Relaxed structures from a DFT study of In on C's site in C (Fd-3m)

They can include metastable forms and reference structures, such as a clean host or a free molecule. Learned potentials proposed many of the starting structures, and made any amorphous part.

A periodic cell (C127In, charge -1), relaxed in r2SCAN:
128
Lattice="7.1195 -7.1195 0 7.1195 0 7.1195 0 -7.1195 7.1195" pbc="T T T"
C 4.864 -3.974 1.325
C 3.147 -2.256 1.326
C 6.474 -5.586 1.532
C 1.537 -0.648 1.536
C 3.993 -4.892 2.225
C 2.227 -3.126 2.226
C 7.596 -8.5 2.269
C 5.738 -6.644 2.269
C 6.678 -7.562 3.119
C 4.865 -5.792 3.144
C 8.453 -5.787 3.12
C 3.114 -4.007 3.111
C 6.682 -3.974 3.144
C 1.329 -2.256 3.144
C 4.897 -2.223 3.111
C 3.147 -0.439 3.144
C 7.569 -10.235 4.002
C 5.786 -8.453 4.003
C 9.346 -8.458 4.014
C 4.004 -6.671 4.002
C 7.564 -6.675 4.007
C 2.227 -4.892 3.991
C 5.78 -4.892 4.014
C 4.004 -3.115 4.003
C 6.676 -9.344 4.893
C 4.896 -7.565 4.893
C 8.455 -7.565 4.897
C 3.147 -5.792 4.862
C 6.675 -5.785 4.897
C 10.235 -5.785 4.893
C 1.329 -3.974 4.861
C 4.897 -4.007 4.895
C 8.456 -4.006 4.893
C 6.683 -2.256 4.861
C 3.114 -2.223 4.894
C 4.865 -0.438 4.861
C 7.595 -11.969 5.736
C 2.271 -6.642 5.735
C 5.786 -10.233 5.784
C 9.346 -10.223 5.779
C 4.006 -8.453 5.784
C 7.564 -8.454 5.783
C 11.112 -8.457 5.779
C 5.785 -6.675 5.784
C 9.342 -6.674 5.784
C 4.015 -4.892 5.779
C 7.564 -4.896 5.784
C 5.781 -3.126 5.779
C 1.537 -5.582 6.469
C 6.474 -0.644 6.473
C 6.678 -11.118 6.675
C 4.896 -9.344 6.672
C 8.455 -9.34 6.672
C 3.123 -7.562 6.675
C 6.676 -7.565 6.672
C 10.231 -7.565 6.672
C 4.9 -5.785 6.672
C 8.455 -5.785 6.672
C 12.008 -5.787 6.675
C 3.147 -3.974 6.679
C 6.675 -4.009 6.672
C 10.235 -4.006 6.672
C 4.864 -2.256 6.68
C 8.453 -2.233 6.675
C 9.391 -11.967 7.529
C 12.856 -8.501 7.532
In 7.571 -13.794 7.562
C 5.737 -11.968 7.593
C 4.004 -10.235 7.566
C 7.564 -10.23 7.562
C 11.123 -10.234 7.559
C 2.272 -8.503 7.595
C 5.785 -8.454 7.562
C 9.342 -8.453 7.562
C 4.009 -6.675 7.562
C 7.564 -6.675 7.562
C 11.119 -6.675 7.562
C 5.785 -4.896 7.562
C 9.342 -4.896 7.562
C 7.564 -3.12 7.562
C 8.453 -11.117 8.45
C 12.009 -7.562 8.449
C 3.123 -5.787 8.45
C 6.678 -2.232 8.449
C 6.675 -9.34 8.452
C 10.235 -9.344 8.452
C 4.9 -7.565 8.452
C 8.455 -7.565 8.452
C 6.676 -5.785 8.452
C 10.231 -5.785 8.452
C 4.897 -4.005 8.452
C 8.455 -4.009 8.452
C 11.125 -12.016 9.34
C 5.78 -10.223 9.345
C 9.342 -10.233 9.34
C 12.906 -10.236 9.341
C 4.015 -8.458 9.345
C 7.564 -8.453 9.341
C 11.123 -8.453 9.34
C 5.785 -6.674 9.341
C 9.342 -6.675 9.341
C 7.563 -4.896 9.341
C 9.391 -13.827 9.39
C 7.532 -11.966 9.391
C 10.235 -11.126 10.231
C 8.456 -9.344 10.231
C 12.017 -9.343 10.231
C 6.675 -7.565 10.228
C 10.235 -7.565 10.231
C 4.896 -5.785 10.232
C 8.455 -5.785 10.228
C 6.676 -4.005 10.232
C 11.123 -13.798 11.123
C 9.343 -12.016 11.123
C 12.906 -12.016 11.121
C 7.562 -10.234 11.122
C 11.124 -10.235 11.122
C 5.781 -8.457 11.111
C 9.342 -8.453 11.12
C 7.564 -6.675 11.117
C 12.017 -11.126 12.013
C 10.235 -9.344 12.013
C 8.453 -7.562 12.004
C 6.678 -5.788 12.005
C 12.857 -13.824 12.856
C 11.123 -12.016 12.903
C 9.343 -10.236 12.904
C 7.532 -8.503 12.853

A periodic cell (C127In, charge +1, atomic moments summing to 1.7 μB), relaxed in r2SCAN:
128
Lattice="7.1195 -7.1195 0 7.1195 0 7.1195 0 -7.1195 7.1195" pbc="T T T"
C 4.866 -3.974 1.336
C 3.147 -2.257 1.337
C 6.454 -5.574 1.547
C 1.524 -0.664 1.556
C 3.995 -4.893 2.225
C 2.228 -3.129 2.228
C 7.588 -8.513 2.283
C 5.746 -6.664 2.266
C 6.681 -7.569 3.13
C 4.866 -5.783 3.145
C 8.456 -5.792 3.127
C 3.116 -4.006 3.111
C 6.67 -3.975 3.143
C 4.897 -2.224 3.111
C 3.148 -0.449 3.147
C 1.336 -2.263 3.151
C 7.565 -10.235 4.002
C 5.782 -8.456 4.008
C 9.348 -8.46 4.017
C 4.006 -6.676 4.001
C 7.564 -6.677 4.013
C 2.228 -4.89 3.988
C 5.782 -4.893 4.015
C 4.006 -3.115 4.003
C 6.676 -9.343 4.894
C 4.896 -7.565 4.895
C 8.457 -7.566 4.9
C 3.147 -5.782 4.859
C 6.676 -5.786 4.9
C 10.234 -5.786 4.895
C 1.335 -3.967 4.854
C 4.897 -4.006 4.894
C 8.457 -4.007 4.895
C 6.67 -2.255 4.862
C 3.116 -2.224 4.894
C 4.865 -0.447 4.86
C 7.588 -11.956 5.723
C 2.268 -6.647 5.732
C 5.782 -10.23 5.781
C 9.347 -10.221 5.777
C 4.003 -8.453 5.784
C 7.563 -8.453 5.785
C 11.114 -8.457 5.78
C 5.785 -6.676 5.785
C 9.343 -6.674 5.785
C 4.017 -4.891 5.778
C 7.565 -4.897 5.785
C 5.782 -3.127 5.78
C 1.524 -5.566 6.449
C 6.454 -0.656 6.458
C 6.681 -11.109 6.668
C 4.896 -9.342 6.672
C 8.456 -9.338 6.671
C 3.122 -7.56 6.676
C 6.676 -7.564 6.673
C 10.23 -7.565 6.672
C 4.899 -5.785 6.673
C 8.455 -5.786 6.674
C 12.002 -5.787 6.674
C 3.146 -3.973 6.668
C 6.676 -4.011 6.674
C 10.234 -4.007 6.673
C 4.866 -2.256 6.669
C 8.455 -2.238 6.679
C 9.386 -11.967 7.536
In 7.583 -13.794 7.563
C 5.747 -11.974 7.572
C 4.006 -10.236 7.56
C 7.564 -10.226 7.56
C 11.125 -10.233 7.564
C 2.267 -8.502 7.589
C 5.785 -8.453 7.561
C 9.343 -8.453 7.563
C 12.867 -8.495 7.552
C 4.009 -6.675 7.562
C 7.563 -6.675 7.562
C 11.117 -6.675 7.562
C 5.784 -4.897 7.563
C 9.343 -4.897 7.562
C 7.564 -3.124 7.564
C 8.455 -11.112 8.445
C 3.122 -5.79 8.448
C 6.676 -9.338 8.451
C 10.234 -9.343 8.451
C 4.899 -7.565 8.452
C 8.455 -7.564 8.451
C 12.003 -7.562 8.45
C 6.676 -5.786 8.451
C 10.23 -5.785 8.452
C 4.896 -4.008 8.452
C 8.456 -4.012 8.453
C 6.681 -2.24 8.456
C 11.123 -12.016 9.341
C 5.782 -10.222 9.344
C 9.344 -10.232 9.341
C 12.902 -10.239 9.343
C 4.017 -8.458 9.346
C 7.565 -8.453 9.339
C 11.121 -8.456 9.343
C 5.785 -6.674 9.339
C 9.343 -6.675 9.339
C 7.563 -4.897 9.34
C 9.388 -13.822 9.392
C 7.555 -11.977 9.381
C 10.234 -11.126 10.231
C 8.457 -9.342 10.229
C 12.015 -9.345 10.232
C 6.676 -7.564 10.225
C 10.235 -7.564 10.23
C 4.896 -5.785 10.229
C 8.456 -5.784 10.224
C 6.676 -4.006 10.23
C 11.125 -13.793 11.123
C 9.345 -12.015 11.125
C 12.902 -12.013 11.117
C 7.571 -10.234 11.122
C 11.122 -10.235 11.122
C 5.782 -8.456 11.109
C 9.345 -8.454 11.119
C 7.564 -6.673 11.111
C 12.015 -11.124 12.011
C 10.234 -9.343 12.013
C 8.455 -7.558 11.997
C 6.68 -5.781 11.994
C 12.865 -13.805 12.859
C 11.121 -12.013 12.901
C 9.344 -10.237 12.902
C 7.555 -8.492 12.863

A periodic cell (C127In, charge +3), relaxed in r2SCAN:
128
Lattice="7.1195 -7.1195 0 7.1195 0 7.1195 0 -7.1195 7.1195" pbc="T T T"
C 4.863 -3.965 1.358
C 3.147 -2.254 1.354
C 6.449 -5.558 1.566
C 1.535 -0.673 1.577
C 3.999 -4.888 2.232
C 2.231 -3.125 2.233
C 7.587 -8.507 2.287
C 5.762 -6.664 2.264
C 6.683 -7.563 3.142
C 8.457 -5.787 3.14
C 3.115 -4.001 3.118
C 4.895 -2.219 3.117
C 4.863 -5.764 3.155
C 6.654 -3.967 3.153
C 1.342 -2.262 3.161
C 3.15 -0.453 3.156
C 7.564 -10.23 4.008
C 5.785 -8.453 4.014
C 9.351 -8.456 4.024
C 4.012 -6.678 4.005
C 7.568 -6.672 4.022
C 2.232 -4.886 3.993
C 5.786 -4.889 4.023
C 4.011 -3.111 4.008
C 6.678 -9.338 4.902
C 4.899 -7.56 4.902
C 8.458 -7.562 4.909
C 3.15 -5.769 4.86
C 6.678 -5.782 4.909
C 10.236 -5.781 4.903
C 1.342 -3.96 4.856
C 4.895 -4.003 4.9
C 8.459 -4.004 4.903
C 6.653 -2.255 4.863
C 3.115 -2.221 4.899
C 4.863 -0.458 4.862
C 7.586 -11.954 5.731
C 2.269 -6.651 5.74
C 5.785 -10.226 5.786
C 9.35 -10.216 5.784
C 4.008 -8.45 5.788
C 11.119 -8.453 5.785
C 7.566 -8.448 5.791
C 5.788 -6.672 5.792
C 9.347 -6.67 5.792
C 4.021 -4.888 5.784
C 7.569 -4.893 5.792
C 5.787 -3.125 5.786
C 1.535 -5.549 6.44
C 6.449 -0.664 6.451
C 6.684 -11.101 6.675
C 4.899 -9.337 6.678
C 8.458 -9.332 6.677
C 3.127 -7.555 6.682
C 6.677 -7.559 6.68
C 10.231 -7.561 6.679
C 4.902 -5.781 6.679
C 8.457 -5.782 6.681
C 12.002 -5.785 6.681
C 3.147 -3.968 6.663
C 6.678 -4.009 6.68
C 10.236 -4.004 6.679
C 4.863 -2.257 6.659
C 8.456 -2.239 6.684
In 7.597 -13.792 7.568
C 5.765 -11.98 7.573
C 9.385 -11.968 7.553
C 4.012 -10.233 7.559
C 7.568 -10.219 7.567
C 11.131 -10.228 7.577
C 2.266 -8.493 7.583
C 12.885 -8.48 7.563
C 5.789 -8.448 7.567
C 9.347 -8.448 7.569
C 4.014 -6.67 7.568
C 7.568 -6.67 7.568
C 11.122 -6.671 7.568
C 5.789 -4.893 7.569
C 9.347 -4.894 7.568
C 7.568 -3.122 7.569
C 8.456 -11.103 8.452
C 6.678 -9.332 8.456
C 10.236 -9.337 8.457
C 4.902 -7.56 8.458
C 8.457 -7.559 8.456
C 12.002 -7.556 8.455
C 3.126 -5.786 8.455
C 6.677 -5.782 8.456
C 10.231 -5.781 8.457
C 4.899 -4.004 8.458
C 8.458 -4.009 8.459
C 6.684 -2.241 8.461
C 11.128 -12.01 9.348
C 9.35 -10.227 9.349
C 11.126 -8.452 9.349
C 7.569 -8.448 9.345
C 5.788 -6.67 9.345
C 9.347 -6.671 9.344
C 7.566 -4.893 9.345
C 9.389 -13.81 9.396
C 7.57 -11.98 9.381
C 5.787 -10.217 9.35
C 12.905 -10.235 9.35
C 4.021 -8.453 9.352
C 10.236 -11.121 10.237
C 8.459 -9.337 10.234
C 12.017 -9.341 10.239
C 6.678 -7.559 10.228
C 10.236 -7.56 10.233
C 4.899 -5.781 10.234
C 8.458 -5.779 10.227
C 6.678 -4.003 10.235
C 11.131 -13.783 11.131
C 9.351 -12.01 11.133
C 12.904 -12.008 11.122
C 7.586 -10.23 11.128
C 11.127 -10.23 11.128
C 5.786 -8.452 11.113
C 9.351 -8.451 11.123
C 7.568 -6.669 11.114
C 12.017 -11.12 12.017
C 10.236 -9.339 12.018
C 8.457 -7.554 11.997
C 6.683 -5.778 11.995
C 12.882 -13.797 12.873
C 11.126 -12.009 12.906
C 9.35 -10.234 12.907
C 7.57 -8.481 12.875

A periodic cell (C127In, charge +3, atomic moments summing to 1.6 μB), relaxed in r2SCAN:
128
Lattice="7.1195 -7.1195 0 7.1195 0 7.1195 0 -7.1195 7.1195" pbc="T T T"
C 4.856 -3.97 1.347
C 3.147 -2.259 1.345
C 6.448 -5.567 1.552
C 1.562 -0.674 1.563
C 3.991 -4.891 2.227
C 2.227 -3.127 2.227
C 7.579 -8.498 2.267
C 5.747 -6.662 2.263
C 6.678 -7.561 3.13
C 4.856 -5.772 3.148
C 8.454 -5.789 3.13
C 3.109 -4.005 3.113
C 6.649 -3.974 3.144
C 1.338 -2.26 3.148
C 4.891 -2.224 3.112
C 3.147 -0.457 3.147
C 7.562 -10.235 4.003
C 5.784 -8.457 4.005
C 9.347 -8.459 4.015
C 4.005 -6.681 4.001
C 7.565 -6.675 4.013
C 2.227 -4.891 3.99
C 5.781 -4.894 4.016
C 4.006 -3.115 4.003
C 6.674 -9.342 4.895
C 4.898 -7.564 4.894
C 8.453 -7.565 4.901
C 3.147 -5.774 4.858
C 6.675 -5.785 4.9
C 10.231 -5.785 4.895
C 1.338 -3.97 4.857
C 4.891 -4.006 4.893
C 8.455 -4.008 4.895
C 6.649 -2.256 4.861
C 3.109 -2.225 4.892
C 4.856 -0.458 4.857
C 7.579 -11.971 5.739
C 2.272 -6.665 5.739
C 5.784 -10.232 5.78
C 9.346 -10.222 5.778
C 4.011 -8.457 5.78
C 7.564 -8.453 5.784
C 11.111 -8.459 5.778
C 5.787 -6.676 5.784
C 9.342 -6.674 5.785
C 4.019 -4.892 5.779
C 7.566 -4.897 5.785
C 5.781 -3.128 5.781
C 1.561 -5.556 6.442
C 6.448 -0.664 6.452
C 6.678 -11.108 6.675
C 4.898 -9.343 6.672
C 8.453 -9.337 6.672
C 3.133 -7.562 6.674
C 6.675 -7.564 6.674
C 10.224 -7.565 6.672
C 4.902 -5.785 6.672
C 8.452 -5.786 6.674
C 11.994 -5.788 6.675
C 3.147 -3.972 6.66
C 6.675 -4.012 6.673
C 10.231 -4.008 6.672
C 4.856 -2.26 6.658
C 8.454 -2.242 6.676
In 7.583 -13.794 7.562
C 5.748 -11.976 7.573
C 9.391 -11.972 7.554
C 4.006 -10.236 7.555
C 7.565 -10.225 7.562
C 11.125 -10.233 7.57
C 2.272 -8.497 7.571
C 5.787 -8.453 7.561
C 9.343 -8.453 7.563
C 12.868 -8.493 7.551
C 4.017 -6.675 7.562
C 7.565 -6.675 7.562
C 11.115 -6.675 7.562
C 5.787 -4.896 7.563
C 9.343 -4.897 7.561
C 7.565 -3.125 7.563
C 8.454 -11.108 8.448
C 11.994 -7.561 8.449
C 6.678 -2.241 8.449
C 6.675 -9.338 8.452
C 10.231 -9.342 8.452
C 4.902 -7.565 8.452
C 8.452 -7.564 8.451
C 3.134 -5.787 8.45
C 6.675 -5.786 8.451
C 10.224 -5.785 8.452
C 4.898 -4.007 8.452
C 8.453 -4.013 8.452
C 11.13 -12.012 9.344
C 5.781 -10.221 9.343
C 9.347 -10.231 9.344
C 12.903 -10.237 9.344
C 4.019 -8.458 9.345
C 7.566 -8.453 9.34
C 11.121 -8.456 9.344
C 5.787 -6.674 9.34
C 9.342 -6.676 9.34
C 7.564 -4.896 9.34
C 9.392 -13.804 9.386
C 7.567 -11.984 9.374
C 10.234 -11.125 10.231
C 8.455 -9.342 10.229
C 12.014 -9.344 10.232
C 6.675 -7.565 10.224
C 10.231 -7.564 10.229
C 4.898 -5.785 10.23
C 8.453 -5.785 10.224
C 6.674 -4.007 10.229
C 11.125 -13.788 11.123
C 9.347 -12.013 11.126
C 12.903 -12.012 11.119
C 7.58 -10.235 11.122
C 11.125 -10.235 11.122
C 5.781 -8.456 11.108
C 9.347 -8.456 11.118
C 7.565 -6.674 11.111
C 12.014 -11.125 12.012
C 10.234 -9.344 12.012
C 8.454 -7.56 11.994
C 6.678 -5.788 11.994
C 12.867 -13.806 12.861
C 11.121 -12.013 12.9
C 9.347 -10.238 12.9
C 7.567 -8.486 12.87

A periodic cell (C127In, atomic moments summing to 0.8 μB), relaxed in r2SCAN:
128
Lattice="7.1195 -7.1195 0 7.1195 0 7.1195 0 -7.1195 7.1195" pbc="T T T"
C 4.86 -3.972 1.328
C 3.149 -2.255 1.33
C 6.443 -5.587 1.532
C 1.534 -0.649 1.541
C 3.99 -4.891 2.225
C 2.227 -3.125 2.226
C 7.595 -8.504 2.274
C 5.733 -6.656 2.267
C 6.679 -7.565 3.122
C 4.86 -5.788 3.144
C 8.456 -5.793 3.119
C 3.112 -4.005 3.11
C 6.67 -3.98 3.136
C 1.33 -2.257 3.146
C 4.897 -2.223 3.111
C 3.149 -0.441 3.145
C 7.568 -10.233 4.002
C 5.784 -8.454 4.004
C 9.347 -8.457 4.014
C 4.004 -6.673 4
C 7.563 -6.675 4.007
C 2.227 -4.89 3.99
C 5.779 -4.894 4.012
C 4.004 -3.114 4.002
C 6.676 -9.343 4.892
C 4.896 -7.564 4.892
C 8.454 -7.565 4.896
C 3.149 -5.787 4.859
C 6.675 -5.784 4.896
C 10.231 -5.784 4.892
C 1.33 -3.971 4.858
C 4.897 -4.005 4.893
C 8.454 -4.005 4.893
C 3.112 -2.223 4.893
C 6.67 -2.248 4.867
C 4.86 -0.44 4.86
C 7.595 -11.963 5.729
C 2.277 -6.64 5.731
C 5.784 -10.232 5.781
C 9.346 -10.222 5.777
C 4.006 -8.452 5.783
C 7.562 -8.453 5.783
C 11.11 -8.456 5.779
C 5.785 -6.675 5.783
C 9.34 -6.673 5.783
C 4.017 -4.89 5.778
C 7.563 -4.895 5.783
C 5.78 -3.123 5.782
C 1.534 -5.579 6.462
C 6.444 -0.64 6.471
C 6.679 -11.115 6.67
C 4.896 -9.343 6.671
C 8.454 -9.34 6.671
C 3.126 -7.56 6.674
C 6.675 -7.564 6.672
C 10.227 -7.564 6.671
C 4.901 -5.783 6.671
C 8.453 -5.784 6.672
C 11.997 -5.784 6.672
C 3.148 -3.973 6.674
C 6.675 -4.007 6.673
C 10.231 -4.003 6.672
C 4.86 -2.255 6.675
C 8.456 -2.23 6.681
C 9.396 -11.965 7.528
C 12.854 -8.496 7.544
In 7.584 -13.793 7.561
C 5.734 -11.97 7.579
C 4.004 -10.235 7.562
C 7.563 -10.229 7.56
C 11.123 -10.232 7.561
C 2.277 -8.502 7.595
C 5.785 -8.453 7.561
C 9.34 -8.453 7.562
C 4.011 -6.673 7.562
C 7.562 -6.674 7.561
C 11.112 -6.673 7.561
C 5.785 -4.894 7.562
C 9.34 -4.894 7.561
C 7.563 -3.118 7.563
C 8.456 -11.117 8.442
C 3.126 -5.787 8.449
C 6.675 -9.34 8.45
C 10.231 -9.344 8.451
C 4.901 -7.564 8.452
C 8.453 -7.563 8.451
C 11.997 -7.563 8.451
C 6.675 -5.783 8.451
C 10.227 -5.783 8.452
C 4.896 -4.004 8.452
C 8.454 -4.008 8.453
C 6.679 -2.232 8.453
C 11.125 -12.014 9.34
C 5.78 -10.224 9.341
C 9.341 -10.233 9.34
C 12.903 -10.235 9.342
C 4.018 -8.457 9.345
C 7.563 -8.453 9.34
C 11.117 -8.455 9.342
C 5.785 -6.673 9.34
C 9.34 -6.674 9.34
C 7.562 -4.894 9.34
C 9.397 -13.827 9.393
C 7.549 -11.985 9.371
C 10.233 -11.125 10.23
C 8.454 -9.342 10.23
C 12.014 -9.343 10.231
C 6.675 -7.563 10.227
C 10.232 -7.563 10.231
C 4.896 -5.783 10.231
C 8.454 -5.782 10.227
C 6.676 -4.004 10.231
C 11.123 -13.794 11.123
C 9.341 -12.014 11.122
C 12.903 -12.013 11.119
C 7.566 -10.233 11.121
C 11.121 -10.233 11.121
C 5.779 -8.453 11.111
C 9.341 -8.452 11.121
C 7.563 -6.672 11.115
C 12.014 -11.123 12.011
C 10.233 -9.342 12.013
C 8.456 -7.554 12.003
C 6.679 -5.782 12.001
C 12.853 -13.81 12.856
C 11.117 -12.012 12.9
C 9.341 -10.233 12.902
C 7.55 -8.481 12.872

A periodic cell (C127In, charge +2, atomic moments summing to 0.8 μB), relaxed in r2SCAN:
128
Lattice="7.1195 -7.1195 0 7.1195 0 7.1195 0 -7.1195 7.1195" pbc="T T T"
C 4.857 -3.971 1.344
C 3.146 -2.255 1.34
C 6.437 -5.572 1.552
C 1.536 -0.66 1.556
C 3.992 -4.891 2.227
C 2.228 -3.127 2.227
C 7.589 -8.507 2.277
C 5.747 -6.664 2.264
C 6.68 -7.566 3.13
C 4.857 -5.776 3.148
C 8.457 -5.794 3.128
C 3.11 -4.005 3.112
C 6.652 -3.978 3.141
C 1.334 -2.261 3.15
C 4.893 -2.224 3.111
C 3.149 -0.45 3.148
C 7.565 -10.234 4.002
C 5.784 -8.456 4.007
C 9.348 -8.459 4.016
C 4.007 -6.679 4
C 7.565 -6.677 4.013
C 2.229 -4.89 3.989
C 5.781 -4.895 4.016
C 4.007 -3.115 4.002
C 6.676 -9.344 4.894
C 4.897 -7.565 4.895
C 8.455 -7.566 4.9
C 3.149 -5.78 4.857
C 6.676 -5.786 4.9
C 10.232 -5.785 4.895
C 1.334 -3.969 4.855
C 4.893 -4.006 4.894
C 8.456 -4.007 4.896
C 6.652 -2.252 4.864
C 3.11 -2.226 4.893
C 4.856 -0.454 4.857
C 7.589 -11.962 5.728
C 2.277 -6.65 5.732
C 5.784 -10.232 5.781
C 9.347 -10.223 5.778
C 4.008 -8.454 5.782
C 7.564 -8.454 5.784
C 11.112 -8.458 5.778
C 5.787 -6.676 5.785
C 9.342 -6.674 5.785
C 4.019 -4.892 5.779
C 7.565 -4.896 5.785
C 5.782 -3.127 5.782
C 1.536 -5.569 6.449
C 6.436 -0.658 6.453
C 6.681 -11.111 6.67
C 4.897 -9.343 6.672
C 8.455 -9.339 6.671
C 3.128 -7.56 6.675
C 6.676 -7.564 6.673
C 10.225 -7.565 6.672
C 4.902 -5.785 6.672
C 8.453 -5.786 6.674
C 11.994 -5.787 6.674
C 3.146 -3.975 6.665
C 6.676 -4.01 6.673
C 10.232 -4.006 6.673
C 4.857 -2.259 6.661
C 8.456 -2.236 6.681
C 9.393 -11.97 7.541
In 7.587 -13.795 7.563
C 5.75 -11.98 7.572
C 4.007 -10.237 7.556
C 7.565 -10.227 7.56
C 11.127 -10.232 7.568
C 2.274 -8.499 7.583
C 5.787 -8.453 7.561
C 9.342 -8.453 7.563
C 12.87 -8.489 7.553
C 4.015 -6.675 7.562
C 7.564 -6.675 7.562
C 11.115 -6.675 7.562
C 5.787 -4.896 7.563
C 9.342 -4.896 7.562
C 7.565 -3.123 7.564
C 8.456 -11.113 8.443
C 3.128 -5.789 8.45
C 6.676 -9.339 8.451
C 10.232 -9.343 8.451
C 4.902 -7.565 8.452
C 8.453 -7.564 8.451
C 11.994 -7.562 8.45
C 6.676 -5.785 8.451
C 10.225 -5.784 8.452
C 4.897 -4.007 8.452
C 8.455 -4.011 8.453
C 6.681 -2.239 8.454
C 11.127 -12.014 9.342
C 5.782 -10.223 9.342
C 9.345 -10.233 9.342
C 12.903 -10.237 9.343
C 4.019 -8.458 9.346
C 7.565 -8.453 9.339
C 11.12 -8.457 9.344
C 5.787 -6.673 9.34
C 9.342 -6.675 9.34
C 7.564 -4.896 9.34
C 9.397 -13.819 9.393
C 7.568 -11.993 9.367
C 10.234 -11.126 10.231
C 8.456 -9.342 10.229
C 12.015 -9.345 10.232
C 6.675 -7.564 10.224
C 10.232 -7.564 10.229
C 4.897 -5.785 10.23
C 8.455 -5.783 10.224
C 6.676 -4.006 10.23
C 11.127 -13.79 11.125
C 9.346 -12.014 11.124
C 12.903 -12.013 11.118
C 7.579 -10.234 11.122
C 11.123 -10.235 11.122
C 5.781 -8.455 11.109
C 9.346 -8.455 11.119
C 7.565 -6.673 11.112
C 12.015 -11.124 12.011
C 10.234 -9.343 12.013
C 8.457 -7.555 11.997
C 6.68 -5.783 11.994
C 12.866 -13.805 12.861
C 11.12 -12.012 12.9
C 9.346 -10.236 12.901
C 7.568 -8.476 12.877

A periodic cell (C127In, charge +2, atomic moments summing to 2.5 μB), relaxed in r2SCAN:
128
Lattice="7.1195 -7.1195 0 7.1195 0 7.1195 0 -7.1195 7.1195" pbc="T T T"
C 4.862 -3.972 1.34
C 3.148 -2.258 1.342
C 6.459 -5.568 1.55
C 1.559 -0.669 1.557
C 3.991 -4.892 2.226
C 2.227 -3.128 2.227
C 7.578 -8.497 2.266
C 5.741 -6.662 2.267
C 6.678 -7.562 3.129
C 4.862 -5.779 3.146
C 8.453 -5.787 3.13
C 3.114 -4.006 3.112
C 6.666 -3.973 3.145
C 1.34 -2.259 3.146
C 4.896 -2.224 3.112
C 3.148 -0.454 3.146
C 7.562 -10.235 4.002
C 5.783 -8.457 4.006
C 9.346 -8.459 4.015
C 4.004 -6.679 4.002
C 7.564 -6.675 4.013
C 2.226 -4.891 3.99
C 5.78 -4.893 4.016
C 4.005 -3.115 4.003
C 6.676 -9.343 4.894
C 4.898 -7.565 4.895
C 8.456 -7.565 4.9
C 3.148 -5.776 4.86
C 6.675 -5.785 4.9
C 10.233 -5.785 4.895
C 1.34 -3.971 4.859
C 4.896 -4.006 4.893
C 8.456 -4.008 4.895
C 6.666 -2.257 4.86
C 3.114 -2.225 4.893
C 4.862 -0.451 4.859
C 7.577 -11.972 5.739
C 2.267 -6.664 5.74
C 5.783 -10.231 5.78
C 9.346 -10.222 5.778
C 4.008 -8.456 5.781
C 7.563 -8.453 5.784
C 11.111 -8.458 5.779
C 5.786 -6.676 5.784
C 9.342 -6.674 5.785
C 4.018 -4.892 5.779
C 7.565 -4.897 5.785
C 5.781 -3.128 5.78
C 1.559 -5.561 6.448
C 6.459 -0.662 6.455
C 6.678 -11.109 6.675
C 4.898 -9.342 6.672
C 8.455 -9.338 6.672
C 3.132 -7.562 6.675
C 6.676 -7.564 6.673
C 10.228 -7.565 6.672
C 4.903 -5.785 6.672
C 8.454 -5.786 6.673
C 11.999 -5.788 6.675
C 3.148 -3.972 6.663
C 6.675 -4.012 6.672
C 10.233 -4.008 6.673
C 4.863 -2.258 6.665
C 8.453 -2.242 6.674
In 7.568 -13.794 7.562
C 5.741 -11.971 7.574
C 9.387 -11.973 7.552
C 4.004 -10.235 7.557
C 7.564 -10.225 7.562
C 11.123 -10.234 7.567
C 2.267 -8.497 7.573
C 5.786 -8.453 7.561
C 9.342 -8.453 7.563
C 12.861 -8.498 7.551
C 4.015 -6.675 7.562
C 7.564 -6.675 7.562
C 11.114 -6.675 7.562
C 5.786 -4.897 7.563
C 9.342 -4.897 7.561
C 7.564 -3.125 7.562
C 11.999 -7.562 8.449
C 3.132 -5.787 8.45
C 6.678 -2.241 8.45
C 8.453 -11.108 8.45
C 6.675 -9.338 8.452
C 10.233 -9.342 8.452
C 4.902 -7.565 8.452
C 8.454 -7.564 8.451
C 6.676 -5.786 8.451
C 10.228 -5.784 8.452
C 4.898 -4.007 8.452
C 8.456 -4.012 8.452
C 11.128 -12.013 9.344
C 5.781 -10.221 9.345
C 9.346 -10.23 9.343
C 12.902 -10.238 9.344
C 4.018 -8.458 9.345
C 7.565 -8.453 9.339
C 11.121 -8.456 9.343
C 5.786 -6.674 9.34
C 9.342 -6.676 9.34
C 7.563 -4.897 9.34
C 9.387 -13.805 9.385
C 7.554 -11.97 9.387
C 10.235 -11.125 10.232
C 8.456 -9.342 10.229
C 12.015 -9.344 10.232
C 6.675 -7.565 10.225
C 10.233 -7.564 10.229
C 4.898 -5.785 10.23
C 8.455 -5.784 10.225
C 6.676 -4.007 10.23
C 11.123 -13.79 11.122
C 9.346 -12.013 11.126
C 12.902 -12.012 11.118
C 7.571 -10.234 11.122
C 11.123 -10.235 11.122
C 5.78 -8.457 11.108
C 9.346 -8.456 11.117
C 7.564 -6.675 11.111
C 12.015 -11.125 12.012
C 10.235 -9.344 12.012
C 8.453 -7.562 11.995
C 6.678 -5.787 11.995
C 12.861 -13.807 12.858
C 11.12 -12.013 12.9
C 9.346 -10.239 12.901
C 7.554 -8.499 12.857
